Relaxed structures: Pt3In2

In Pt3In2, one Pt atom in 24 was replaced by Ga, Ge or Bi. All runs used one cell of 40 atoms, in which the atoms and the lattice relaxed.

Ga substituting for Pt in Pt3In2 (P63/mmc), 1 in 24, relaxed in r2SCAN:
40
Lattice="5.6177 0 0 -2.8089 4.8372 -0.1145 0 -0.6569 27.9472" pbc="T T T"
Ga 0 0.739 0.679
In 2.809 1.047 1.277
Pt -1.394 3.413 1.305
Pt 1.394 3.413 1.305
In 0 2.699 3.541
In 2.809 4.207 3.499
Pt 0 1.074 5.701
Pt -1.412 3.52 5.726
Pt 1.412 3.52 5.726
In 2.809 1.1 5.905
In 0 2.766 8.12
Pt 2.809 2.786 8.242
Pt 1.393 0.355 8.296
Pt 4.225 0.355 8.296
In 2.809 4.438 10.414
In 2.809 1.21 10.488
Pt 1.398 0.451 12.707
Pt 4.22 0.451 12.707
Pt 2.809 2.884 12.654
In 0 2.878 12.766
In 2.809 1.315 15.088
Pt -1.412 3.741 15.147
Pt 1.412 3.741 15.147
Pt 0 1.308 15.195
In 0 -0.239 17.441
In 0 2.983 17.364
Pt -1.413 3.846 19.547
Pt 1.413 3.846 19.547
Pt 0 1.414 19.615
In 2.809 1.424 19.757
In 0 3.096 21.953
Pt 2.809 3.117 22.094
Pt 1.386 0.67 22.17
Pt 4.231 0.67 22.17
In 2.809 1.545 24.298
In 0 -0.094 24.405
Pt 1.426 0.791 26.603
Pt 4.192 0.791 26.603
In 0 3.17 26.6
Pt 2.809 3.161 26.551

Ga substituting for Pt in Pt3In2 (P63/mmc), 1 in 24, relaxed in PBEsol:
40
Lattice="5.5892 0 0 -2.7946 4.8106 -0.1228 0 -0.7074 27.6768" pbc="T T T"
Ga 0 0.792 0.725
Pt -1.393 3.314 1.241
Pt 1.393 3.314 1.241
In 2.795 0.95 1.316
In 2.795 4.146 3.436
In 0 2.632 3.488
Pt 0 1.029 5.662
Pt -1.403 3.462 5.673
Pt 1.403 3.462 5.673
In 2.795 1.057 5.787
In 0 2.728 8.067
Pt 2.795 2.74 8.125
Pt 1.387 0.329 8.181
Pt 4.202 0.329 8.181
In 2.795 4.389 10.296
In 2.795 1.178 10.377
Pt 2.795 2.843 12.544
Pt 1.393 0.426 12.602
Pt 4.196 0.426 12.602
In 0 2.836 12.59
Pt 0 1.276 15.02
In 2.795 1.284 14.98
Pt -1.403 3.693 14.967
Pt 1.403 3.693 14.967
In 0 2.942 17.191
In 0 -0.264 17.275
Pt 0 1.386 19.449
Pt -1.404 3.799 19.377
Pt 1.404 3.799 19.377
In 2.795 1.39 19.527
In 0 3.061 21.787
Pt 1.381 0.647 21.937
Pt 4.208 0.647 21.937
Pt 2.795 3.078 21.857
In 2.795 1.522 24.071
In 0 -0.107 24.18
In 0 3.142 26.296
Pt 2.795 3.139 26.33
Pt 1.422 0.777 26.375
Pt 4.167 0.777 26.375

Ge substituting for Pt in Pt3In2 (P63/mmc), 1 in 24, relaxed in r2SCAN:
40
Lattice="5.6014 0 0 -2.8007 4.8598 -0.0757 0 -0.4384 28.2299" pbc="T T T"
Ge 0 0.582 0.45
In 2.801 1.416 1.195
Pt -1.365 3.761 1.52
Pt 1.365 3.761 1.52
In 0 2.881 3.71
In 2.801 4.454 3.711
Pt 0 1.263 5.886
Pt -1.407 3.71 5.915
Pt 1.407 3.71 5.915
In 2.801 1.28 6.072
In 0 2.932 8.31
Pt 2.801 2.948 8.43
Pt 1.389 0.506 8.454
Pt 4.213 0.506 8.454
In 2.801 4.587 10.607
In 2.801 1.347 10.654
Pt 2.801 3.009 12.831
Pt 1.394 0.566 12.868
Pt 4.208 0.566 12.868
In 0 3.002 12.941
In 2.801 1.42 15.255
Pt -1.408 3.856 15.326
Pt 1.408 3.856 15.326
Pt 0 1.412 15.361
In 0 3.075 17.54
In 0 -0.159 17.59
Pt -1.409 3.925 19.731
Pt 1.409 3.925 19.731
Pt 0 1.481 19.772
In 2.801 1.491 19.908
In 0 3.15 22.124
Pt 1.385 0.714 22.314
Pt 4.216 0.714 22.314
Pt 2.801 3.173 22.27
In 0 -0.069 24.541
In 2.801 1.581 24.45
Pt 1.42 0.831 26.735
Pt 4.181 0.831 26.735
Pt 2.801 3.198 26.746
In 0 3.237 27.002

Ge substituting for Pt in Pt3In2 (P63/mmc), 1 in 24, relaxed in PBEsol:
40
Lattice="5.5836 0 0 -2.7918 4.822 -0.1215 0 -0.7088 27.7104" pbc="T T T"
Ge 0 0.737 0.669
Pt -1.395 3.32 1.253
Pt 1.395 3.32 1.253
In 2.792 0.953 1.384
In 0 2.627 3.501
In 2.792 4.133 3.463
Pt 0 1.018 5.675
Pt -1.399 3.457 5.7
Pt 1.399 3.457 5.7
In 2.792 1.05 5.804
In 0 2.725 8.088
Pt 2.792 2.74 8.149
Pt 1.386 0.322 8.197
Pt 4.198 0.322 8.197
In 2.792 4.395 10.315
In 2.792 1.177 10.395
Pt 1.391 0.427 12.618
Pt 4.193 0.427 12.618
In 0 2.843 12.606
Pt 2.792 2.849 12.561
Pt 0 1.285 15.037
In 2.792 1.291 14.997
Pt -1.402 3.707 14.983
Pt 1.402 3.707 14.983
In 0 2.956 17.207
In 0 -0.255 17.291
Pt -1.402 3.82 19.394
Pt 1.402 3.82 19.394
Pt 0 1.4 19.462
In 2.792 1.406 19.546
In 0 3.075 21.799
Pt 2.792 3.096 21.878
Pt 1.378 0.656 21.95
Pt 4.205 0.656 21.95
In 2.792 1.524 24.08
In 0 -0.091 24.198
Pt 2.792 3.148 26.333
In 0 3.17 26.33
Pt 1.422 0.796 26.409
Pt 4.162 0.796 26.409

Bi substituting for Pt in Pt3In2 (P63/mmc), 1 in 24, relaxed in r2SCAN:
40
Lattice="5.6161 0 0 -2.808 4.8373 -0.1177 0 -0.6728 28.7954" pbc="T T T"
Bi 0 0.846 0.534
Pt -1.399 3.397 1.775
Pt 1.399 3.397 1.775
In 2.808 1 1.878
In 2.808 4.217 3.924
In 0 2.665 3.978
Pt 0 1.057 6.154
Pt -1.414 3.502 6.158
Pt 1.414 3.502 6.158
In 2.808 1.083 6.342
In 0 2.748 8.553
Pt 1.393 0.333 8.73
Pt 4.223 0.333 8.73
Pt 2.808 2.764 8.685
In 2.808 4.421 10.848
In 2.808 1.189 10.925
Pt 1.396 0.436 13.146
Pt 4.22 0.436 13.146
Pt 2.808 2.868 13.09
In 0 2.863 13.199
In 2.808 1.308 15.526
Pt 0 1.302 15.63
Pt -1.413 3.734 15.575
Pt 1.413 3.734 15.575
In 0 2.979 17.797
In 0 -0.247 17.877
Pt 0 1.409 20.047
Pt -1.413 3.841 19.984
Pt 1.413 3.841 19.984
In 2.808 1.42 20.173
In 0 3.093 22.383
Pt 2.808 3.113 22.527
Pt 1.388 0.669 22.588
Pt 4.228 0.669 22.588
In 2.808 1.535 24.722
In 0 -0.087 24.827
Pt 1.44 0.784 26.974
Pt 4.176 0.784 26.974
Pt 2.808 3.162 26.961
In 0 3.187 27.117

Bi substituting for Pt in Pt3In2 (P63/mmc), 1 in 24, relaxed in PBEsol:
40
Lattice="5.5867 0 0 -2.7934 4.8207 -0.1156 0 -0.6694 28.3431" pbc="T T T"
Bi 0 0.878 0.594
Pt -1.4 3.35 1.599
Pt 1.4 3.35 1.599
In 2.793 0.959 1.895
In 0 2.653 3.834
In 2.793 4.196 3.781
Pt 0 1.056 6.015
Pt -1.403 3.493 6.018
Pt 1.403 3.493 6.018
In 2.793 1.085 6.128
In 0 2.749 8.41
Pt 1.388 0.344 8.518
Pt 4.199 0.344 8.518
Pt 2.793 2.763 8.476
In 2.793 4.415 10.642
In 2.793 1.196 10.718
Pt 1.391 0.444 12.941
Pt 4.196 0.444 12.941
In 0 2.859 12.933
Pt 2.793 2.864 12.886
In 2.793 1.307 15.318
Pt -1.403 3.723 15.306
Pt 1.403 3.723 15.306
Pt 0 1.301 15.361
In 0 2.969 17.531
In 0 -0.245 17.611
Pt -1.403 3.827 19.721
Pt 1.403 3.827 19.721
Pt 0 1.407 19.783
In 2.793 1.413 19.853
In 0 3.083 22.122
Pt 2.793 3.102 22.193
Pt 1.381 0.666 22.259
Pt 4.206 0.666 22.259
In 2.793 1.54 24.39
In 0 -0.103 24.505
Pt 1.437 0.783 26.63
Pt 4.15 0.783 26.63
Pt 2.793 3.141 26.668
In 0 3.18 26.919
